Computed properties of Co5PdMn2 (R3m)

Co5PdMn2 was modelled from Co5PdNi2 (R3m; itself made from Co by substitution) by replacing Ni by Mn.

How was it computed?
r2SCAN: meta-GGA DFT, gave the structure
PBEsol: plane-wave DFT, relaxed for itself
SevenNet-l3i5: machine-learned potential, relaxed for itself

Computing times, on virtual CPUs of a shared AMD EPYC server
Method | k-points | One run
r2SCAN | 17×17×17 | 3.1 min on 12 CPUs
PBEsol | 17×17×17 | 3.2 min on 8 CPUs
SevenNet-l3i5 | n/a | under 1 s on 1 CPU
One run is the wall time to compute the 8-atom cell from scratch, at fixed geometry with those k-points, plus any analysis of its bands, orbitals and charges, which differs between methods.

r2SCAN tends to overstate a metal's moments. The formation energy's elemental references include antiferromagnetic fcc Mn. The density of states is a broadened average over interpolated bands, and can be 20% or more from the value at the Fermi level itself. Bulk Co5PdMn2 was computed with parallel spins. At its relaxed geometry under PBEsol, one antiparallel start ends within 15 meV per magnetic atom, so the true order is left open. That test may not hold for r2SCAN, which finds much larger moments.

Where are the atoms?
Trigonal, R3m (No. 160, hexagonal axes), with a = 2.610 Å, c = 49.949 Å
Co 3a (0, 0, 0.0043), 3a (0, 0, 0.3767), 3a (0, 0, 0.7497), 3a (0, 0, 0.1229), 3a (0, 0, 0.4945)
Mn 3a (0, 0, 0.2507), 3a (0, 0, 0.6291)
Pd 3a (0, 0, 0.8721)

What does the calculation predict?
Property | r2SCAN | PBEsol | SevenNet-l3i5
Formation energy (eV/atom) | 0.075 | 0.084 | 0.033
Spin moment per atom (μB) | 2.10 | 1.04 | n/a
Volume per atom (Å³) | 12.28 | 11.03 | 11.53
Density of states at E_F (states/eV per atom) | 0.77 | 1.19 | n/a

It has no band gap in r2SCAN, and the states at the Fermi level are mainly Co d and Mn d.

What is known of its stability?
At 0 K, SevenNet-l3i5 finds it unstable against strain. In r2SCAN it is unstable against its elements.